Relaxed structures: Hf4SiP

In Hf4SiP, one Hf atom in 16 was replaced by V, Zr or Ta. All runs used one cell of 24 atoms, in which the atoms and the lattice relaxed.

Hf4SiP (P4/mcc), relaxed in HSE06:
{"group": "P4/mcc", "cell": {"a": 6.457, "c": 5.224}, "sites": [["Hf", "8m", 0.1612, 0.3438, 0], ["P", "2c", 0.5, 0.5, 0.25], ["Si", "2a", 0, 0, 0.25]]}

V substituting for Hf in Hf4SiP (P4/mcc), 1 in 16, relaxed in r2SCAN:
24
Lattice="6.3995 -0.0155 5.21 -0.0155 6.3893 5.21 -6.3995 0.0155 5.21" pbc="T T T"
Si 0.026 0.052 1.269
Hf -2.205 1.031 5.21
Hf 4.203 1.024 5.21
Hf 1.023 2.196 5.21
Hf -1.052 4.211 5.21
P -3.258 3.178 6.467
P 3.203 3.191 6.514
Hf 2.187 1.037 7.836
Hf -4.213 1.053 7.794
Hf -1.046 2.196 7.798
Hf 5.353 2.181 7.832
Hf -5.376 4.208 7.819
Hf 1.023 4.193 7.811
Hf -2.214 5.369 7.8
Hf 4.186 5.353 7.83
P -3.196 3.207 9.116
Si -0.019 6.385 9.119
Si 0.026 0.052 9.151
P 3.141 3.162 9.163
V 1.053 2.17 10.42
Hf -0.97 4.133 10.42
Hf 2.169 5.34 10.42
Hf -4.21 5.365 10.42
Si -0.019 6.385 11.721

V substituting for Hf in Hf4SiP (P4/mcc), 1 in 16, relaxed in PBEsol:
24
Lattice="6.3512 -0.019 5.1734 -0.019 6.3428 5.1734 -6.3512 0.019 5.1734" pbc="T T T"
Si 0.027 0.054 1.261
Hf -2.193 1.03 5.173
Hf 4.168 1.02 5.173
Hf 1.02 2.183 5.173
Hf -1.054 4.178 5.173
P -3.238 3.155 6.425
P 3.177 3.167 6.466
Hf -4.176 1.051 7.743
Hf -1.047 2.185 7.745
Hf -2.204 5.324 7.743
Hf 2.175 1.032 7.777
Hf 5.304 2.166 7.776
Hf -5.334 4.178 7.764
Hf 1.018 4.159 7.757
Hf 4.147 5.305 7.777
Si 0.027 0.054 9.086
P 3.113 3.136 9.096
P -3.175 3.186 9.054
Si -0.024 6.339 9.054
V 1.06 2.158 10.347
Hf -0.966 4.096 10.347
Hf -4.179 5.325 10.347
Hf 2.151 5.293 10.347
Si -0.024 6.339 11.64

V substituting for Hf in Hf4SiP (P4/mcc), 1 in 16, relaxed in HSE06:
24
Lattice="6.4114 -0.0135 5.2135 -0.0135 6.4 5.2135 -6.4114 0.0135 5.2135" pbc="T T T"
Si 0.027 0.057 1.267
Hf -2.213 1.038 5.214
Hf 4.21 1.029 5.214
Hf 1.026 2.201 5.214
Hf -1.057 4.219 5.214
P -3.263 3.182 6.474
P 3.21 3.196 6.519
Hf 2.189 1.044 7.848
Hf -4.222 1.057 7.792
Hf -1.051 2.199 7.799
Hf 5.36 2.185 7.841
Hf -5.382 4.211 7.823
Hf 1.029 4.197 7.818
Hf -2.218 5.375 7.808
Hf 4.193 5.362 7.833
P -3.201 3.21 9.121
Si -0.017 6.395 9.126
Si 0.027 0.057 9.16
P 3.148 3.169 9.167
V 1.069 2.178 10.427
Hf -0.968 4.132 10.427
Hf 2.175 5.343 10.427
Hf -4.216 5.368 10.427
Si -0.017 6.395 11.728

Zr substituting for Hf in Hf4SiP (P4/mcc), 1 in 16, relaxed in r2SCAN:
24
Lattice="6.4499 0.0023 5.225 0.0022 6.449 5.225 -6.4499 -0.0023 5.225" pbc="T T T"
Hf -2.213 1.037 5.225
Hf 4.233 1.039 5.225
Hf 1.038 2.215 5.225
Hf -1.037 4.233 5.225
P -3.22 3.228 6.537
P 3.227 3.225 6.531
Si -0.001 6.447 6.534
Hf -4.234 1.034 7.841
Hf 2.216 1.037 7.834
Hf -1.04 2.215 7.83
Hf 5.41 2.217 7.845
Hf -5.411 4.234 7.845
Hf 1.039 4.236 7.831
Hf -2.215 5.412 7.84
Hf 4.235 5.414 7.835
P -3.223 3.222 9.144
P 3.23 3.23 9.138
Si 0.002 6.447 9.145
Zr 1.04 2.219 10.45
Hf -1.036 4.231 10.45
Hf -4.232 5.406 10.45
Hf 2.219 5.415 10.45
Si 0.002 6.447 11.755
Si -0.001 6.447 14.367

Zr substituting for Hf in Hf4SiP (P4/mcc), 1 in 16, relaxed in PBEsol:
24
Lattice="6.4026 0.002 5.1875 0.002 6.4017 5.1875 -6.4026 -0.002 5.1875" pbc="T T T"
Si -0.003 -0.001 1.298
Hf -2.201 1.035 5.187
Hf 4.199 1.037 5.187
Hf 1.036 2.202 5.187
Hf -1.035 4.199 5.187
P -3.198 3.203 6.488
P 3.204 3.201 6.485
Hf -4.199 1.033 7.784
Hf 2.203 1.035 7.779
Hf -1.038 2.202 7.774
Hf 5.365 2.204 7.789
Hf -5.366 4.2 7.788
Hf 1.037 4.202 7.774
Hf -2.202 5.366 7.783
Hf 4.201 5.369 7.779
Si -0.003 -0.001 9.077
P -3.199 3.199 9.078
P 3.205 3.205 9.074
Si 0.002 6.399 9.079
Zr 1.038 2.206 10.375
Hf -1.033 4.196 10.375
Hf -4.198 5.362 10.375
Hf 2.206 5.369 10.375
Si 0.002 6.399 11.671

Zr substituting for Hf in Hf4SiP (P4/mcc), 1 in 16, relaxed in HSE06:
24
Lattice="6.461 0.0007 5.2286 0.0007 6.4605 5.2286 -6.461 -0.0007 5.2286" pbc="T T T"
Si -0.001 0.001 1.308
Hf -2.22 1.041 5.229
Hf 4.239 1.042 5.229
Hf 1.041 2.221 5.229
Hf -1.042 4.24 5.229
P -3.229 3.232 6.538
P 3.232 3.23 6.537
Hf -4.24 1.04 7.845
Hf 2.221 1.041 7.841
Hf -1.044 2.221 7.836
Hf 5.417 2.221 7.85
Hf -5.419 4.241 7.849
Hf 1.042 4.242 7.837
Hf -2.222 5.42 7.844
Hf 4.239 5.42 7.842
Si -0.001 0.001 9.15
P -3.229 3.229 9.149
P 3.232 3.233 9.148
Si 0.001 6.459 9.151
Zr 1.046 2.222 10.457
Hf -1.039 4.236 10.457
Hf -4.239 5.415 10.457
Hf 2.222 5.421 10.457
Si 0.001 6.459 11.764

Ta substituting for Hf in Hf4SiP (P4/mcc), 1 in 16, relaxed in r2SCAN:
24
Lattice="6.4119 -0.0143 5.221 -0.0143 6.4103 5.221 -6.4119 0.0143 5.221" pbc="T T T"
Si 0.015 0.023 1.288
Si -0.003 0 3.916
Hf -2.21 1.038 5.221
Hf 4.218 1.03 5.221
Hf 1.025 2.202 5.221
Hf -1.049 4.217 5.221
Si -0.003 0 6.526
P -3.235 3.197 6.504
P 3.203 3.202 6.524
Hf -4.216 1.048 7.823
Hf 2.196 1.033 7.84
Hf -1.04 2.201 7.826
Hf 5.372 2.186 7.837
Hf -5.385 4.221 7.831
Hf 1.027 4.207 7.832
Hf -2.218 5.386 7.82
Hf 4.194 5.372 7.843
P -3.209 3.216 9.139
Si 0.015 0.023 9.154
P 3.177 3.183 9.159
Ta 1.042 2.187 10.442
Hf -1.013 4.186 10.442
Hf -4.221 5.388 10.442
Hf 2.178 5.357 10.442

Ta substituting for Hf in Hf4SiP (P4/mcc), 1 in 16, relaxed in PBEsol:
24
Lattice="6.3661 -0.0148 5.1842 -0.0148 6.3648 5.1842 -6.3661 0.0148 5.1842" pbc="T T T"
Si 0.014 0.022 1.281
Si -0.004 0.001 3.888
Hf -2.198 1.037 5.184
Hf 4.185 1.028 5.184
Hf 1.023 2.189 5.184
Hf -1.049 4.184 5.184
Si -0.004 0.001 6.481
P -3.211 3.175 6.462
P 3.179 3.179 6.477
Hf -4.182 1.046 7.77
Hf 2.185 1.031 7.783
Hf -1.039 2.189 7.773
Hf 5.327 2.174 7.78
Hf -5.341 4.187 7.774
Hf 1.025 4.173 7.779
Hf -2.207 5.342 7.764
Hf 4.16 5.327 7.788
Si 0.014 0.022 9.087
P -3.187 3.194 9.075
P 3.155 3.161 9.09
Ta 1.043 2.175 10.368
Hf -1.011 4.152 10.368
Hf -4.188 5.345 10.368
Hf 2.164 5.313 10.368

Ta substituting for Hf in Hf4SiP (P4/mcc), 1 in 16, relaxed in HSE06:
24
Lattice="6.4246 -0.0145 5.226 -0.0145 6.4229 5.226 -6.4246 0.0145 5.226" pbc="T T T"
Si 0.016 0.025 1.288
Si -0.003 0 3.92
Hf -2.216 1.044 5.226
Hf 4.225 1.034 5.226
Hf 1.028 2.207 5.226
Hf -1.054 4.225 5.226
Si -0.003 0 6.532
P -3.244 3.202 6.511
P 3.209 3.208 6.531
Hf 2.201 1.038 7.849
Hf -4.223 1.052 7.83
Hf -1.045 2.205 7.832
Hf 5.38 2.191 7.846
Hf -5.393 4.228 7.838
Hf 1.032 4.213 7.84
Hf -2.224 5.395 7.827
Hf 4.2 5.38 7.851
P -3.215 3.222 9.147
Si 0.016 0.025 9.164
P 3.181 3.188 9.167
Ta 1.048 2.194 10.452
Hf -1.016 4.192 10.452
Hf -4.228 5.395 10.452
Hf 2.183 5.364 10.452
